Relaxed structures: Sc2InGaO6

In Sc2InGaO6, every Sc atom was replaced by Al, Y or Lu. Each began in the structure of Sc2InGaO6, and the atoms and the lattice relaxed within its symmetry.

Lu2InGaO6 (P-6m2), unstable to distortion according to a learned potential, relaxed in PBEsol (doubtful):
{"group": "P-6m2", "cell": {"a": 3.525, "c": 11.884}, "sites": [["Ga", "1a", 0, 0, 0], ["In", "1d", "1/3", "2/3", 0.5], ["Lu", "2i", "2/3", "1/3", 0.2368], ["O", "1e", "2/3", "1/3", 0], ["O", "1f", "2/3", "1/3", 0.5], ["O", "2g", 0, 0, 0.1576], ["O", "2h", "1/3", "2/3", 0.3199]]}
